Computed properties of Y4NiCu3 (P4/mmm)

Y4NiCu3 was derived from Sc4NiCu3 (P4/mmm) by replacing Sc by Y.

r2SCAN: meta-GGA DFT (our DFT code), gave the structure
HSE06: hybrid DFT (our DFT code), relaxed for itself
PBEsol: plane-wave DFT (our DFT code), relaxed for itself
PET-OMat-S: machine-learned potential, relaxed for itself

Computing times, on virtual CPUs of a shared AMD EPYC server
Method | k-points | One run
r2SCAN (our DFT code) | 12×12×3 | 57 s on 1 CPU
PBEsol (our DFT code) | 12×12×3 | 38 s on 1 CPU
r2SCAN+rVV10 (our DFT code) | 12×12×3 | 94 s on 2 CPUs
TM (VASP) | 12×12×3 | not given
HSE06 (our DFT code) | 10×10×3 | 52 s on 8 CPUs
PET-OMat-S | n/a | under 1 s on 1 CPU
One run is the wall time to compute the 8-atom cell from scratch, at fixed geometry with those k-points, plus any analysis of its bands, orbitals and charges, which differs between methods.

The properties listed below are for a state with no moment on Ni. The resistivity is only the part that phonons cause in a perfect, ordered crystal, by the Boltzmann equation with harmonic phonons and no thermal expansion. In tests, half of 74 compounds measured 1.1 to 2 times r2SCAN's value, or 1.2 to 2.1 times PBEsol's, in part from their defects. A quarter measured more, carbides often several times as much, and a few about a third less than was computed. The mean over directions is the inverse of the mean conductivity, and is near a polycrystal's value. HSE06 tends to make a metal's bands too wide and its moments too large, so a GGA is often nearer to measurement. The density of states is a broadened average over interpolated bands, and can be 20% or more from the value at the Fermi level itself.

Tetragonal, P4/mmm (No. 123), with a = 3.434 Å, c = 13.802 Å
Y 2g (0, 0, 0.1199), 2g (0, 0, 0.3731)
Ni 1c (1/2, 1/2, 0)
Cu 1d (1/2, 1/2, 1/2), 2h (1/2, 1/2, 0.2476)

Property | r2SCAN | HSE06 | PBEsol | PET-OMat-S
Formation energy (eV/atom) | −0.261 | −0.275 | −0.255 | −0.283
Volume per atom (Å³) | 20.34 | 20.82 | 19.68 | 20.49
Resistivity from phonons at 300 K (mean over directions), in μΩ cm | 22.5 | n/a | 21.7 | n/a
Bulk modulus (GPa) | n/a | n/a | 82 | 72
Density of states at E_F (states/eV per atom) | 0.67 | 0.62 | 0.69 | n/a
Shear modulus (GPa) | n/a | n/a | 39 | 31

It has no band gap in r2SCAN. It has none in HSE06 either.

At 0 K, r2SCAN finds no imaginary vibration in a supercell of 256 atoms.